LuSb5TeO12 (P1)

This crystal was modelled from Bi6TeO12 (R-3) by replacing Bi by Sb, then replacing 16.7% of the Sb by Lu in an ordered pattern.

How was it computed?
Structure relaxed by HSE06+D3 in the program VASP. Relaxed separately: r2SCAN+D3(BJ) (VASP).

Computing times, on virtual CPUs of a shared Intel Xeon server
Method | k-points | One run
HSE06+D3 (VASP) | 2×2×2 | 6.3 min on 16 CPUs
r2SCAN+D3(BJ) (VASP) | 3×3×3 | 7 min on 2 CPUs
r2SCAN+rVV10 (VASP) | 3×3×3 | 9.4 min on 2 CPUs
One run is the wall time to compute the 19-atom cell from scratch, at fixed geometry with those k-points, plus any analysis of its bands, orbitals and charges, which differs between methods. Semilocal runs correct the energies, forces and stresses of HSE06+D3 (VASP) for a coarse k-mesh, and a single run's time leaves them out.

Spin-orbit coupling is left out of the properties listed below, though the crystal holds Sb and Te. HSE06+D3 (VASP): In tests on layered crystals, this functional mostly had a layer's own lattice within 1%, but put the layers 2 to 3% too far apart. The HSE06+D3 k-mesh is coarse, which can put its gap about 0.1 eV off.

Where are the atoms?
Triclinic, P1 (No. 1), with a = 6.484 Å, b = 6.897 Å, c = 6.993 Å, α = 108.4°, β = 94.3°, γ = 103.3°
O (0.280, 0.996, 0.072), (0.698, 0.008, 0.959), (0.942, 0.094, 0.289), (0.008, 0.916, 0.721), (0.085, 0.289, 0.019), (0.901, 0.709, 0.987), (0.781, 0.465, 0.541), (0.232, 0.518, 0.444), (0.460, 0.581, 0.801), (0.562, 0.435, 0.178), (0.612, 0.823, 0.492), (0.398, 0.174, 0.510)
Te (0.997, 0.999, 0.005)
Lu (0.587, 0.166, 0.265)
Sb (0.440, 0.838, 0.724), (0.153, 0.286, 0.563), (0.862, 0.710, 0.439), (0.312, 0.554, 0.184), (0.693, 0.438, 0.807)

What is known of its stability?
At 0 K, the machine-learned potential MACE-MPA-0+D3(BJ) finds no imaginary vibration at the zone centre. Its HSE06+D3 energy of mixing from Sb6TeO12 and Lu6TeO12 in the R-3 structure is +31 meV/atom.

What does the calculation predict?
Band gap (eV): HSE06+D3 gives 3.74, r2SCAN+D3(BJ) gives 2.82
Formation energy (eV/atom): r2SCAN+D3(BJ) gives −1.714
Volume per atom (Å³): HSE06+D3 gives 15.00, r2SCAN+D3(BJ) gives 14.52
Harmonic-mean electron mass (m_e): r2SCAN+D3(BJ) gives 1.396

In HSE06+D3 the gap is indirect; the valence edge is mainly O p and Sb s.